Crystal record: Ti2GaZn3 (R-3m)

Ti2GaZn3 was derived from Hf2GaAl3 (R-3m) by replacing Hf by Ti, then replacing Al by Zn.

Structure relaxed by r2SCAN in our DFT code. Also run on that structure: PBEsol+SOC (VASP). Relaxed separately: PBEsol (our DFT code) and the machine-learned potential SevenNet-0.

Computing times, on virtual CPUs of a shared AMD EPYC server
Method | k-points | One run
r2SCAN (our DFT code) | 8×8×8 | 64 s on 1 CPU
PBEsol (our DFT code) | 8×8×8 | 49 s on 1 CPU
PBEsol+SOC (VASP) | 8×8×8 | not given
r2SCAN+rVV10 (our DFT code) | 8×8×8 | 46 s on 1 CPU
RPA@PBEsol (VASP) | n/a | not given
SevenNet-0 | n/a | under 1 s on 1 CPU
One run is the wall time to compute the 6-atom cell from scratch, at fixed geometry with those k-points, plus any analysis of its bands, orbitals and charges, which differs between methods. The RPA's time for a cell covers about twenty starts of its program, on the primitive cell and several k-meshes, which count as one run.

r2SCAN tends to overstate a metal's moments. The density of states is a broadened average over interpolated bands, and can be 20% or more from the value at the Fermi level itself. The spins were started parallel, and another order may lie lower.

{"space_group": "R-3m (No. 166, hexagonal axes)", "abc_angstrom": [4.973, 4.973, 12.525], "angles": [90, 90, 120], "sites": [["Zn", "9d", 0, 0.5, 0.5], ["Ga", "3a", 0, 0, 0], ["Ti", "6c", 0, 0, 0.372]]}

Formation energy (eV/atom): r2SCAN gives −0.333, PBEsol gives −0.282, SevenNet-0 gives −0.275
Spin moment per atom (μB): r2SCAN gives 0.41, PBEsol gives 0.08, PBEsol+SOC gives 0.22
Volume per atom (Å³): r2SCAN gives 14.90, PBEsol gives 14.49, SevenNet-0 gives 15.34
Bulk modulus (GPa): r2SCAN gives 119, PBEsol gives 124, SevenNet-0 gives 107
Density of states at E_F (states/eV per atom): r2SCAN gives 0.46, PBEsol gives 0.95, PBEsol+SOC gives 0.85
Shear modulus (GPa): r2SCAN gives 76, PBEsol gives 80, SevenNet-0 gives 33
Debye temperature from elasticity (K): r2SCAN gives 452, PBEsol gives 462, SevenNet-0 gives 303
Highest phonon at Γ (cm⁻¹): PBEsol gives 345, SevenNet-0 gives 318

It has no band gap in r2SCAN, and the states at the Fermi level are mainly Ti d.

At 0 K, PBEsol finds no imaginary vibration at the zone centre. The RPA's numerical error is about 5 meV per atom in a crystal with a clear gap and 15 in one without, or at times three times that, so it doesn't resolve smaller differences. In RPA@PBEsol (VASP), at the r2SCAN geometry and so with some strain energy, this crystal's formation energy from the elements is −0.267 eV/atom.